La3Co8B2Si4 (Fmmm)

The starting structure is that of La3Ru8B6 (Fmmm), with Ru replaced by Co, and the B on one of its sites replaced by Si.

Method
VASP relaxed the atoms and the lattice in PBE, with PBE PAW potentials (B, Si, Co, La), a 520 eV cutoff, Gaussian smearing of 0.1 eV and 6×6×6 k-points along the computed cell's own vectors. The spins are collinear and spin–orbit coupling is left out, so no moment has an orbital part. An atom's moment is the part within a sphere round it, so the atoms' moments needn't add up to the cell's.

Computing times, on virtual CPUs of a shared server
Method | k-points | Work | Runs | Total CPU time
PBE (VASP) | 6×6×6 | 1 cell of 17 atoms, relaxed | 4 | 5.4 h
A total includes any relaxation, mostly from another method's geometry, and further runs for band edges, spin states, other properties or references, whose cells and meshes can differ.

The PBE formation energy is against the pure elements, each relaxed by the same method, and has no fitted corrections. In a test on known compounds, such values lay typically 0.05 eV per atom from measured enthalpies, and over 0.18 in one case of ten. It doesn't show whether the crystal is stable against other compounds.

Structure
The crystal is orthorhombic, Fmmm (No. 69), with a = 5.280 Å, b = 9.358 Å, c = 19.435 Å. These and the sites are of the conventional cell, and the computed one has 17 atoms.

Element | Site | Position | Spin moment in PBE (μB)
B | 8h | 0, 0.3349, 0 | 0.00
Si | 16m | 0, 0.3318, 0.1607 | 0.00
Co | 16j | 1/4, 1/4, 0.0692 | 0.00
Co | 8i | 0, 0, 0.4285 | 0.00
Co | 8f | 1/4, 1/4, 1/4 | 0.00
La | 4a | 0, 0, 0 | 0.00
La | 8i | 0, 0, 0.1763 | 0.00

Results
Net spin moment of the 17-atom cell: PBE gives 0.00 μB
Formation energy: PBE gives −0.559 eV/atom
Volume: PBE gives 14.12 Å³ per atom

In PBE the state given has no atom with a moment of 0.1 μB or more, and no gap or one of under 0.1 eV. Its spins started with sizes of 2.5 μB on Co. The crystal was first relaxed from a start with parallel spins, and two other patterns of signs were then tried at that geometry. Both ended with much the same moments as the first. An order that wasn't tried may lie lower. The relaxation kept the symmetry of the atoms and their starting spins. Any distortions of under 0.02 Å were then averaged out.